Relaxed structures: Hf3ZrSe8

In Hf3ZrSe8, one Se atom in 24 (site 3 of 4) was replaced by P, Cl or I. All runs used one cell of 36 atoms, in which the atoms and the lattice relaxed.

P substituting for Se (site 3 of 4) in Hf3ZrSe8 (P-3m1), 1 in 24, relaxed in PBE+D3(BJ) (VASP):
{"group": "P31m", "cell": {"a": 6.43, "c": 23.961}, "sites": [["Hf", "3c", 0, 0.6664, 0.7476], ["Hf", "3c", 0, 0.6668, 0.2517], ["Hf", "3c", 0, 0.676, 0.5024], ["P", "1a", 0, 0, 0.5629], ["Se", "1a", 0, 0, 0.0668], ["Se", "1a", 0, 0, 0.3178], ["Se", "1a", 0, 0, 0.8139], ["Se", "2b", "1/3", "2/3", 0.0668], ["Se", "2b", "1/3", "2/3", 0.3177], ["Se", "2b", "1/3", "2/3", 0.567], ["Se", "2b", "1/3", "2/3", 0.8138], ["Se", "3c", 0, 0.3316, 0.6815], ["Se", "3c", 0, 0.3333, 0.9324], ["Se", "3c", 0, 0.3334, 0.1855], ["Se", "3c", 0, 0.3379, 0.4352], ["Zr", "3c", 0, 0.6667, 0.9996]]}

Cl substituting for Se (site 3 of 4) in Hf3ZrSe8 (P-3m1), 1 in 24, spin-polarized, relaxed in PBE+D3(BJ) (VASP):
{"group": "P31m", "cell": {"a": 6.421, "c": 24.31}, "sites": [["Cl", "1a", 0, 0, 0.5598], ["Hf", "3c", 0, 0.6502, 0.499], ["Hf", "3c", 0, 0.6665, 0.2497], ["Hf", "3c", 0, 0.6666, 0.7507], ["Se", "1a", 0, 0, 0.0666], ["Se", "1a", 0, 0, 0.3152], ["Se", "1a", 0, 0, 0.8158], ["Se", "2b", "1/3", "2/3", 0.0666], ["Se", "2b", "1/3", "2/3", 0.3154], ["Se", "2b", "1/3", "2/3", 0.5665], ["Se", "2b", "1/3", "2/3", 0.8158], ["Se", "3c", 0, 0.3267, 0.4347], ["Se", "3c", 0, 0.3331, 0.6851], ["Se", "3c", 0, 0.3333, 0.1846], ["Se", "3c", 0, 0.3333, 0.9338], ["Zr", "3c", 0, 0.6667, 0.0002]]}

I substituting for Se (site 3 of 4) in Hf3ZrSe8 (P-3m1), 1 in 24, spin-polarized, relaxed in PBE+D3(BJ) (VASP):
{"group": "P31m", "cell": {"a": 6.444, "c": 24.486}, "sites": [["Hf", "3c", 0, 0.6465, 0.4947], ["Hf", "3c", 0, 0.6665, 0.2483], ["Hf", "3c", 0, 0.6671, 0.7537], ["I", "1a", 0, 0, 0.5719], ["Se", "1a", 0, 0, 0.0666], ["Se", "1a", 0, 0, 0.3131], ["Se", "1a", 0, 0, 0.818], ["Se", "2b", "1/3", "2/3", 0.0666], ["Se", "2b", "1/3", "2/3", 0.3133], ["Se", "2b", "1/3", "2/3", 0.562], ["Se", "2b", "1/3", "2/3", 0.818], ["Se", "3c", 0, 0.3226, 0.4315], ["Se", "3c", 0, 0.3333, 0.1839], ["Se", "3c", 0, 0.3333, 0.9353], ["Se", "3c", 0, 0.3352, 0.6886], ["Zr", "3c", 0, 0.6667, 0.0009]]}
